Computed properties of TaMnB4 (R3m)

The starting structure is that of MoB2 (R-3m), with Mo replaced by equal parts of Ta and Mn in one ordered arrangement.

Structure relaxed by PBEsol in the program GPAW. Also run on that structure: r2SCAN (VASP). Relaxed separately: the machine-learned potential MACE-MPA-0.

Computing times, on virtual CPUs of a shared server
Method | k-points | One run
PBEsol (GPAW) | 14×14×14 | 4.3 min on 8 CPUs
r2SCAN (VASP) | 14×14×14 | not given
MACE-MPA-0 | n/a | under 1 s on 1 CPU
One run is the wall time to compute the 6-atom cell from scratch, at fixed geometry with those k-points, plus any analysis of its bands, orbitals and charges, which differs between methods.

The density of states is a broadened average over interpolated bands, and can be 20% or more from the value at the Fermi level itself. The formation energy's elemental references include antiferromagnetic fcc Mn. Bulk TaMnB4 was computed with parallel spins. At its relaxed geometry under PBEsol, one antiparallel start ends about 50 meV per magnetic atom higher, and no other order was tried. The k-mesh alone can make changes of about 3% in the density of states, so its trend here is hardly resolved.

Property | PBEsol | MACE-MPA-0 | r2SCAN
Formation energy (eV/atom) | −0.475 | −0.514 | n/a
Spin moment per atom (μB) | 0.21 | n/a | 0.34
Volume per atom (Å³) | 8.67 | 8.80 | n/a
Bulk modulus (GPa) | n/a | 271 | n/a
Density of states at E_F (states/eV per atom) | 0.41 | n/a | 0.25

It has no band gap in PBEsol, and the states at the Fermi level are mainly Mn d.

At 0 K, MACE-MPA-0 finds no imaginary vibration in a supercell of 24 atoms.

{"space_group": "R3m (No. 160, hexagonal axes)", "abc_angstrom": [2.995, 2.995, 20.075], "angles": [90, 90, 120], "sites": [["B", "3a", 0, 0, 0.8247], ["B", "3a", 0, 0, 0.1883], ["B", "3a", 0, 0, 0.3262], ["B", "3a", 0, 0, 0.6596], ["Mn", "3a", 0, 0, 0.9261], ["Ta", "3a", 0, 0, 0.075]]}